Computed properties of BaSr2Cu (R-3m)

The starting structure is a calculated one from the Alexandria database (agm003171950).

Method
We optimised the atoms and lattice with plane-wave r2SCAN in our DFT code, keeping the symmetry. We then ran the hybrid HSE06 (our DFT code) on the result. For comparison we relaxed it with PBEsol (our DFT code) and the machine-learned potential SevenNet-l3i5.

Computing times, on virtual CPUs of a shared AMD EPYC server
Method | k-points | One run
r2SCAN (our DFT code) | 9×9×9 | 72 s on 1 CPU
r2SCAN (VASP) | 9×9×9 | not given
PBEsol (our DFT code) | 9×9×9 | 44 s on 1 CPU
MS1 (VASP) | 9×9×9 | not given
r2SCAN+SOC (our DFT code) | 9×9×9 | 3 min on 2 CPUs
HSE06 (our DFT code) | 9×9×9 | 46 s on 12 CPUs
SevenNet-l3i5 | n/a | under 1 s on 1 CPU
One run is the wall time to compute the 4-atom cell from scratch, at fixed geometry with those k-points, plus any analysis of its bands, orbitals and charges, which differs between methods.

The Fermi velocity is from interpolated bands, which at times puts it 10 to 20% too low. HSE06 tends to make a metal's bands too wide and its moments too large, so a GGA is often nearer to measurement. The density of states is a broadened average over interpolated bands, and can be 20% or more from the value at the Fermi level itself.

Structure
Trigonal, R-3m (No. 166, hexagonal axes), with a = 4.440 Å, c = 33.044 Å
Cu 3b (0, 0, 1/2)
Sr 6c (0, 0, 0.2190)
Ba 3a (0, 0, 0)

Properties
Property | r2SCAN | HSE06 | PBEsol | SevenNet-l3i5
Formation energy (eV/atom) | 0.065 | n/a | 0.075 | 0.005
Volume per atom (Å³) | 47.02 | n/a | 43.60 | 46.36
Bulk modulus (GPa) | n/a | n/a | 13 | 19
Density of states at E_F (states/eV per atom) | 1.05 | 0.93 | 1.10 | n/a
Shear modulus (GPa) | n/a | n/a | 5 | 7
Debye temperature from elasticity (K) | n/a | n/a | 111 | 138
Highest phonon at Γ (cm⁻¹) | n/a | n/a | 128 | 95
Mean Fermi velocity (10⁵ m/s) | 2.6 | 3.0 | 2.3 | n/a

It has no band gap in r2SCAN. It has none in HSE06 either.

Stability
At 0 K, PBEsol finds no imaginary vibration at the zone centre. In r2SCAN it is unstable against its elements.